Relaxed structures: AlGa2PAs2

Films of AlGa2PAs2 with (100) faces were cut to different thicknesses. Each has the bulk's composition, and bare surfaces. Indices refer to the conventional cell of the ordered crystal (Imm2). The in-plane lattice was held at the bulk's, and all atoms relaxed.

The (100) surface of AlGa2PAs2 (Imm2), 4.0 Å film, relaxed in PBE (Quantum ESPRESSO):
12
Lattice="12.0119 0 0 0 5.6544 0 0 0 15.0035" pbc="T T F"
As 3.988 4.023 6.207
As 8.024 4.023 6.207
P 0 4.027 6.397
Al 6.006 3.023 7.192
Ga 1.969 3.054 7.246
Ga 10.043 3.054 7.246
Al 0 0.196 7.811
Ga 4.037 0.227 7.758
Ga 7.975 0.227 7.758
P 6.006 1.2 8.607
As 2.018 1.196 8.797
As 9.994 1.196 8.797

The (100) surface of AlGa2PAs2 (Imm2), 6.0 Å film, relaxed in PBE (Quantum ESPRESSO):
18
Lattice="12.0119 0 0 0 5.6544 0 0 0 17.007" pbc="T T F"
As 4.021 4.266 6.234
As 7.991 4.266 6.234
P 0 4.249 6.354
Al 6.006 2.984 6.896
Ga 1.967 3.068 6.865
Ga 10.045 3.068 6.865
As 1.999 1.2 8.503
P 6.006 1.226 8.503
As 10.012 1.2 8.503
Al 0 5.345 8.503
Ga 4.063 5.42 8.503
Ga 7.949 5.42 8.503
Al 6.006 2.984 10.111
Ga 1.967 3.068 10.142
Ga 10.045 3.068 10.142
P 0 4.249 10.653
As 4.021 4.266 10.773
As 7.991 4.266 10.773

The (100) surface of AlGa2PAs2 (Imm2), 8.0 Å film, relaxed in PBE (Quantum ESPRESSO):
24
Lattice="12.0119 0 0 0 5.6544 0 0 0 19.0105" pbc="T T F"
As 4.015 4.265 6.213
As 7.997 4.265 6.213
P 0 4.253 6.346
Ga 1.966 3.118 6.96
Al 6.006 3.064 7.01
Ga 10.046 3.118 6.96
Al 0 5.428 8.405
Ga 4.055 5.538 8.369
Ga 7.957 5.538 8.369
As 1.986 1.266 8.557
P 6.006 1.288 8.558
As 10.026 1.266 8.557
P 0 4.116 10.453
As 4.02 4.093 10.454
As 7.992 4.093 10.454
Al 6.006 2.601 10.605
Ga 1.951 2.711 10.641
Ga 10.061 2.711 10.641
Al 0 0.237 12
Ga 4.04 0.291 12.05
Ga 7.972 0.291 12.05
P 6.006 1.426 12.664
As 1.991 1.438 12.797
As 10.021 1.438 12.797
